Ni6CoCu2In6 (R-3)

Ni6CoCu2In6 was built from Ni2CuIn2 (P-3m1; itself made from Ni2In3 by substitution) by replacing 33.3% of the Cu by Co in an ordered pattern.

r2SCAN: meta-GGA DFT (VASP), gave the structure
PBEsol: plane-wave DFT (Quantum ESPRESSO), relaxed for itself
PET-OMat-S: machine-learned potential, relaxed for itself
SOGGA11: plane-wave DFT (VASP), at the r2SCAN geometry

Computing times, on virtual CPUs of a shared Intel Xeon server
Method | k-points | One run
r2SCAN (VASP) | 6×6×6 | not given
r2SCAN (GPAW) | 6×6×6 | 40 min on 8 CPUs
PBEsol (Quantum ESPRESSO) | 6×6×6 | not given
SOGGA11 (VASP) | 6×6×6 | not given
PET-OMat-S | n/a | under 1 s on 1 CPU
PBEsol+DMFT (w2dynamics) | 6×6×6 | not given
One run is the wall time to compute the 15-atom cell from scratch, at fixed geometry with those k-points, plus any analysis of its bands, orbitals and charges, which differs between methods. DMFT's k-points and times are for primitive cells, which can have fewer atoms, and one run covers its bands and all the iterations of its loop.

r2SCAN tends to overstate a metal's moments. SOGGA11 is a GGA of the Minnesota family, which keeps the gradient expansion to second order and was otherwise fitted to molecules. The density of states is a broadened average over interpolated bands, and can be 20% or more from the value at the Fermi level itself. The spins were started parallel, and another order may lie lower.

The crystal is trigonal, R-3 (No. 148, hexagonal axes), with a = 7.166 Å, c = 16.000 Å. Its sites are Ni 18f (0.0015, 0.3287, 0.0460); Co 3a (0, 0, 0); Cu 6c (0, 0, 0.3327); In 18f (0.0043, 0.3310, 0.2199).

Property | r2SCAN | PBEsol | PET-OMat-S | SOGGA11
Formation energy (eV/atom) | −0.057 | −0.015 | −0.014 | n/a
Spin moment per atom (μB) | 0.17 | 0.17 | n/a | 0.15
Volume per atom (Å³) | 15.81 | 15.42 | 16.18 | n/a
Bulk modulus (GPa) | n/a | n/a | 106 | n/a
Density of states within 0.4 eV of E_F (states/eV per atom) | 0.59 | 0.73 | n/a | 0.77

It has no band gap in r2SCAN. Dynamical mean-field theory (PBEsol+DMFT in w2dynamics; U = 7.3 eV and J = 0.88 eV on Co d; U = 8.5 eV and J = 0.93 eV on Ni d) describes the paramagnet at 600 K. Such results depend on U and J. The paramagnet is a metal whose carriers scatter off the localised d electrons of Co, so no mass enhancement is given. It has unscreened d moments of up to 1.7 μB.

At 0 K, PET-OMat-S finds no imaginary vibration at the zone centre.